Monoclinic Li12Cl9IBr2 from first principles

Li12Cl9IBr2 was modelled from Li4Cl3Br (R-3m; itself made from LiCl by substitution) by replacing 33.3% of the Br by I in an ordered pattern.

PBE: plane-wave DFT (GPAW), gave the structure
HSE03: hybrid DFT (VASP), at the PBE geometry
MACE-MPA-0: machine-learned potential, relaxed for itself

Computing times, on virtual CPUs of a shared server
Method | k-points | One run
PBE (GPAW) | 4×4×2 | 2.8 min on 2 CPUs
LAK (VASP) | 4×4×2 | not given
HSE03 (VASP) | 2×2×1 | not given
MACE-MPA-0 | n/a | under 1 s on 1 CPU
One run is the wall time to compute the 24-atom cell from scratch, at fixed geometry with those k-points, plus any analysis of its bands, orbitals and charges, which differs between methods.

Spin-orbit coupling is left out of the properties listed below, though the crystal holds I. The formation energy's elemental references include the Br2 molecule and the I2 molecule.

data_Li12Cl9IBr2
_symmetry_space_group_name_H-M 'C2/m'
_symmetry_Int_Tables_number 12
_cell_length_a 6.493
_cell_length_b 11.246
_cell_length_c 12.379
_cell_angle_alpha 90
_cell_angle_beta 100.07
_cell_angle_gamma 90
loop_
_atom_site_label
_atom_site_fract_x
_atom_site_fract_y
_atom_site_fract_z
Li1 0.127 0.3335 0.3805
Li2 0.126 0 0.379
Li3 0.3967 0 0.1396
Li4 0.3714 0.3249 0.1397
Cl1 0.2494 0 0.7402
Cl2 0.2547 0.168 0.2601
Cl3 0 0.5 0.5
Cl4 0 0.166 0.5
I1 0 0 0
Br1 0 0.3333 0

At 0 K, MACE-MPA-0 finds no imaginary vibration at the zone centre.

Property | PBE | HSE03 | MACE-MPA-0
Band gap (eV) | 4.45 | 5.39 | n/a
Formation energy (eV/atom) | −1.750 | n/a | −1.803
Volume per atom (Å³) | 18.54 | n/a | 18.73
Bulk modulus (GPa) | n/a | n/a | 31

In PBE the gap is direct in this ordered cell; the valence edge is mainly Br p and I p; the conduction edge is mainly Cl s and Li s. Local-orbital LDA in the program SIESTA disagrees on the volume per atom, giving 16.95 Å³.